Relaxed structures: VCo5Cu2

In VCo5Cu2, a fraction x of the V atoms was replaced by Ta. Every composition used one cell of 16 atoms with 2 of these sites, and the atoms and the lattice relaxed.

VCo5Cu2 (I4/mmm), spin-polarized, relaxed in r2SCAN (VASP) (doubtful):
{"group": "I4/mmm", "cell": {"a": 3.532, "c": 14.452}, "sites": [["Co", "2b", 0, 0, 0.5], ["Co", "8g", 0, 0.5, 0.1232], ["Cu", "4e", 0, 0, 0.2516], ["V", "2a", 0, 0, 0]]}

TaVCo10Cu4 (Cmmm), spin-polarized, relaxed in PBEsol (VASP) (doubtful):
{"group": "Cmmm", "cell": {"a": 4.998, "b": 14.148, "c": 4.992}, "sites": [["Co", "2b", 0, 0.5, 0], ["Co", "2d", 0, 0, 0.5], ["Co", "16r", 0.2414, 0.3748, 0.2555], ["Cu", "4i", 0, 0.2483, 0], ["Cu", "4j", 0, 0.2466, 0.5], ["Ta", "2a", 0, 0, 0], ["V", "2c", 0, 0.5, 0.5]]}

TaCo5Cu2 (I4/mmm), spin-polarized, relaxed in r2SCAN (VASP):
{"group": "I4/mmm", "cell": {"a": 3.497, "c": 15.448}, "sites": [["Co", "2b", 0, 0, 0.5], ["Co", "8g", 0, 0.5, 0.1289], ["Cu", "4e", 0, 0, 0.2501], ["Ta", "2a", 0, 0, 0]]}

TaCo5Cu2 (I4/mmm), spin-polarized, relaxed in PBEsol (VASP) (doubtful: it relaxed to a cell whose proportions differ from the given one's by over 8%):
{"group": "I4/mmm", "cell": {"a": 3.557, "c": 14.299}, "sites": [["Co", "2b", 0, 0, 0.5], ["Co", "8g", 0, 0.5, 0.128], ["Cu", "4e", 0, 0, 0.2508], ["Ta", "2a", 0, 0, 0]]}
